Relaxed structures: Ti2GaSi

The outermost plane of Ga on both faces of a (010) film of Ti2GaSi was replaced by Al, Ge or Cd. The film has 16 atoms in its cell. They relaxed, at the in-plane lattice that an earlier step gave it.

A (010) film of Ti2GaSi, about 10 Å thick (on the ordered crystal's own axes), relaxed in PBE (GPAW):
16
Lattice="6.7254 0 0 0 3.6855 0 0 0 22.3068" pbc="T T F"
Ga 3.016 0 6.205
Ti 1.163 1.843 6.898
Si 3.688 1.843 7.871
Ti 5.588 0 8.092
Ti 2.181 0 9.044
Si 0.31 1.843 9.239
Ti 4.541 1.843 10.353
Ga 6.415 0 10.784
Ga 3.052 0 11.523
Ti 1.178 1.843 11.954
Si 3.673 1.843 13.068
Ti 5.544 0 13.262
Ti 2.225 0 14.215
Si 0.325 1.843 14.435
Ti 4.525 1.843 15.409
Ga 6.379 0 16.102

A (010) film of Ti2GaSi, about 10 Å thick (on the ordered crystal's own axes), with Al for the outermost Ga, spin-polarized, relaxed in PBE (GPAW):
16
Lattice="6.7254 0 0 0 3.6855 0 0 0 22.8949" pbc="T T F"
Al 3.064 0 6.527
Ti 1.13 1.843 7.162
Si 3.669 1.843 8.168
Ti 5.581 0 8.389
Ti 2.191 0 9.348
Si 0.316 1.843 9.529
Ti 4.539 1.843 10.649
Ga 6.413 0 11.073
Ga 3.051 0 11.822
Ti 1.176 1.843 12.246
Si 3.678 1.843 13.366
Ti 5.553 0 13.547
Ti 2.218 0 14.506
Si 0.306 1.843 14.727
Ti 4.493 1.843 15.732
Al 6.427 0 16.367

A (010) film of Ti2GaSi, about 10 Å thick (on the ordered crystal's own axes), with Ge for the outermost Ga, spin-polarized, relaxed in PBE (GPAW):
16
Lattice="6.7254 0 0 0 3.6855 0 0 0 22.8949" pbc="T T F"
Ge 3.185 0 6.627
Ti 1.189 1.843 7.184
Ti 5.553 0 8.331
Si 3.652 1.843 8.251
Ti 2.145 0 9.381
Si 0.272 1.843 9.504
Ti 4.515 1.843 10.68
Ga 6.391 0 11.046
Ga 3.028 0 11.849
Ti 1.152 1.843 12.215
Si 3.635 1.843 13.391
Ti 5.507 0 13.513
Ti 2.19 0 14.563
Si 0.289 1.843 14.643
Ti 4.551 1.843 15.71
Ge 6.548 0 16.268

A (010) film of Ti2GaSi, about 10 Å thick (on the ordered crystal's own axes), with Cd for the outermost Ga, spin-polarized, relaxed in PBE (GPAW):
16
Lattice="6.7254 0 0 0 3.6855 0 0 0 22.8949" pbc="T T F"
Cd 2.951 0 5.974
Ti 1.109 1.843 7.215
Si 3.71 1.843 8.133
Ti 5.587 0 8.436
Ti 2.222 0 9.257
Si 0.339 1.843 9.583
Ti 4.569 1.843 10.641
Ga 6.415 0 11.131
Ga 3.052 0 11.764
Ti 1.206 1.843 12.254
Si 3.702 1.843 13.312
Ti 5.585 0 13.638
Ti 2.224 0 14.459
Si 0.347 1.843 14.762
Ti 4.472 1.843 15.68
Cd 6.313 0 16.921
